Relaxed structures: NbMoS4

Biaxial strain was applied to NbMoS4 in the (0001) plane. Positive strain is tensile. The atoms and the rest of the lattice relaxed, so that the only stress is the imposed one.

NbMoS4 (P-3m1), -1.6% biaxial strain in the (0001) plane, relaxed in r2SCAN+D3(BJ) (VASP):
{"group": "P-3m1", "cell": {"a": 3.198, "c": 24.55}, "sites": [["Mo", "2d", "1/3", "2/3", 0.8756], ["Nb", "2d", "1/3", "2/3", 0.3744], ["S", "2d", "1/3", "2/3", 0.0616], ["S", "2d", "1/3", "2/3", 0.1873], ["S", "2d", "1/3", "2/3", 0.5607], ["S", "2d", "1/3", "2/3", 0.6906]]}

NbMoS4 (P-3m1), -1.6% biaxial strain in the (0001) plane, relaxed in PBE+D3(BJ) (VASP):
{"group": "P-3m1", "cell": {"a": 3.172, "c": 24.031}, "sites": [["Mo", "2d", "1/3", "2/3", 0.8755], ["Nb", "2d", "1/3", "2/3", 0.3744], ["S", "2d", "1/3", "2/3", 0.0599], ["S", "2d", "1/3", "2/3", 0.1893], ["S", "2d", "1/3", "2/3", 0.5587], ["S", "2d", "1/3", "2/3", 0.6927]]}

NbMoS4 (P-3m1), -0.8% biaxial strain in the (0001) plane, relaxed in r2SCAN+D3(BJ) (VASP):
{"group": "P-3m1", "cell": {"a": 3.224, "c": 24.487}, "sites": [["Mo", "2d", "1/3", "2/3", 0.8757], ["Nb", "2d", "1/3", "2/3", 0.3744], ["S", "2d", "1/3", "2/3", 0.0617], ["S", "2d", "1/3", "2/3", 0.187], ["S", "2d", "1/3", "2/3", 0.5609], ["S", "2d", "1/3", "2/3", 0.6904]]}

NbMoS4 (P-3m1), -0.8% biaxial strain in the (0001) plane, relaxed in PBE+D3(BJ) (VASP):
{"group": "P-3m1", "cell": {"a": 3.198, "c": 23.97}, "sites": [["Mo", "2d", "1/3", "2/3", 0.8755], ["Nb", "2d", "1/3", "2/3", 0.3745], ["S", "2d", "1/3", "2/3", 0.06], ["S", "2d", "1/3", "2/3", 0.189], ["S", "2d", "1/3", "2/3", 0.5588], ["S", "2d", "1/3", "2/3", 0.6924]]}

NbMoS4 (P-3m1), +0.8% biaxial strain in the (0001) plane, relaxed in r2SCAN+D3(BJ) (VASP):
{"group": "P-3m1", "cell": {"a": 3.276, "c": 24.363}, "sites": [["Mo", "2d", "1/3", "2/3", 0.8757], ["Nb", "2d", "1/3", "2/3", 0.3745], ["S", "2d", "1/3", "2/3", 0.062], ["S", "2d", "1/3", "2/3", 0.1867], ["S", "2d", "1/3", "2/3", 0.5612], ["S", "2d", "1/3", "2/3", 0.69]]}

NbMoS4 (P-3m1), +0.8% biaxial strain in the (0001) plane, relaxed in PBE+D3(BJ) (VASP):
{"group": "P-3m1", "cell": {"a": 3.25, "c": 23.858}, "sites": [["Mo", "2d", "1/3", "2/3", 0.8755], ["Nb", "2d", "1/3", "2/3", 0.3746], ["S", "2d", "1/3", "2/3", 0.0604], ["S", "2d", "1/3", "2/3", 0.1887], ["S", "2d", "1/3", "2/3", 0.5592], ["S", "2d", "1/3", "2/3", 0.6918]]}

NbMoS4 (P-3m1), +1.6% biaxial strain in the (0001) plane, relaxed in r2SCAN+D3(BJ) (VASP):
{"group": "P-3m1", "cell": {"a": 3.302, "c": 24.301}, "sites": [["Mo", "2d", "1/3", "2/3", 0.8758], ["Nb", "2d", "1/3", "2/3", 0.3746], ["S", "2d", "1/3", "2/3", 0.0621], ["S", "2d", "1/3", "2/3", 0.1865], ["S", "2d", "1/3", "2/3", 0.5614], ["S", "2d", "1/3", "2/3", 0.6898]]}

NbMoS4 (P-3m1), +1.6% biaxial strain in the (0001) plane, relaxed in PBE+D3(BJ) (VASP):
{"group": "P-3m1", "cell": {"a": 3.275, "c": 23.793}, "sites": [["Mo", "2d", "1/3", "2/3", 0.8754], ["Nb", "2d", "1/3", "2/3", 0.3748], ["S", "2d", "1/3", "2/3", 0.0606], ["S", "2d", "1/3", "2/3", 0.1886], ["S", "2d", "1/3", "2/3", 0.5593], ["S", "2d", "1/3", "2/3", 0.6915]]}

NbMoS4 (P-3m1), +1.6% biaxial strain in the (0001) plane, other dimensions held, relaxed in r2SCAN+D3(BJ) (VASP):
{"group": "P-3m1", "cell": {"a": 3.302, "c": 24.424}, "sites": [["Mo", "2d", "1/3", "2/3", 0.8757], ["Nb", "2d", "1/3", "2/3", 0.3746], ["S", "2d", "1/3", "2/3", 0.0624], ["S", "2d", "1/3", "2/3", 0.1863], ["S", "2d", "1/3", "2/3", 0.5617], ["S", "2d", "1/3", "2/3", 0.6895]]}

NbMoS4 (P-3m1), +1.6% biaxial strain in the (0001) plane, other dimensions held, relaxed in PBE+D3(BJ) (VASP):
{"group": "P-3m1", "cell": {"a": 3.275, "c": 23.913}, "sites": [["Mo", "2d", "1/3", "2/3", 0.8755], ["Nb", "2d", "1/3", "2/3", 0.3747], ["S", "2d", "1/3", "2/3", 0.0609], ["S", "2d", "1/3", "2/3", 0.1883], ["S", "2d", "1/3", "2/3", 0.5597], ["S", "2d", "1/3", "2/3", 0.6913]]}
